Crystal record: Zr2Pt2S3Se5 (Pm)

Zr2Pt2S3Se5 was modelled from Ti2Pt2S3Se5 (Pm; itself made from PtSe2 by substitution) by replacing Ti by Zr.

r2SCAN+rVV10: meta-GGA DFT (VASP), gave the structure
HSE06: hybrid DFT (VASP), at the r2SCAN+rVV10 geometry
rev-vdW-DF2: plane-wave DFT (VASP), relaxed for itself

Computing times, on virtual CPUs of a shared Intel Xeon server
Method | k-points | One run
r2SCAN+rVV10 (VASP) | 5×9×3 | 3.3 min on 6 CPUs
rev-vdW-DF2 (VASP) | 5×9×3 | 2.9 min on 2 CPUs
HSE06 (VASP) | 3×5×2 | 6.7 min on 16 CPUs
One run is the wall time to compute the 12-atom cell from scratch, at fixed geometry with those k-points, plus any analysis of its bands, orbitals and charges, which differs between methods.

Spin-orbit coupling is left out of the properties listed below, though the crystal holds Pt. The formation energy's elemental references include the S8 molecule. Optical values are for the mean permittivity over polarisations, from direct transitions, broadened by 0.1 eV or more, and lack excitons, local fields and phonons. They have a k-mesh of their own (8×12×4), which can leave them a few per cent off. The onset of absorption is not the band gap. In tests on known crystals, it was typically 23% too low in PBEsol and 8% too low in r2SCAN.

data_Zr2Pt2S3Se5
_symmetry_space_group_name_H-M 'Pm'
_symmetry_Int_Tables_number 6
_cell_length_a 6.387
_cell_length_b 3.689
_cell_length_c 11.435
_cell_angle_alpha 90
_cell_angle_beta 90.04
_cell_angle_gamma 90
loop_
_atom_site_label
_atom_site_fract_x
_atom_site_fract_y
_atom_site_fract_z
S1 0.6669 0 0.1316
S2 0.8317 0.5 0.3888
S3 0.3343 0 0.3895
Zr1 0.9978 0 0.007
Zr2 0.5027 0.5 0.0085
Se1 0.6673 0 0.6064
Se2 0.8341 0.5 0.8641
Se3 0.1657 0.5 0.606
Se4 0.3328 0 0.8654
Se5 0.1672 0.5 0.1477
Pt1 0.9996 0 0.4919
Pt2 0.4998 0.5 0.493

Property | Method and value
Band gap (eV) | r2SCAN+rVV10 gives 0.32, HSE06 gives 0.65, rev-vdW-DF2 gives 0.00
Formation energy (eV/atom) | r2SCAN+rVV10 gives −1.047, rev-vdW-DF2 gives −0.927
Volume per atom (Å³) | r2SCAN+rVV10 gives 22.45, rev-vdW-DF2 gives 22.05
Onset of strong absorption (10 per μm), in eV | r2SCAN+rVV10 gives 1.51

In r2SCAN+rVV10 the valence edge is mainly Se p and S p; the conduction edge is mainly Zr d.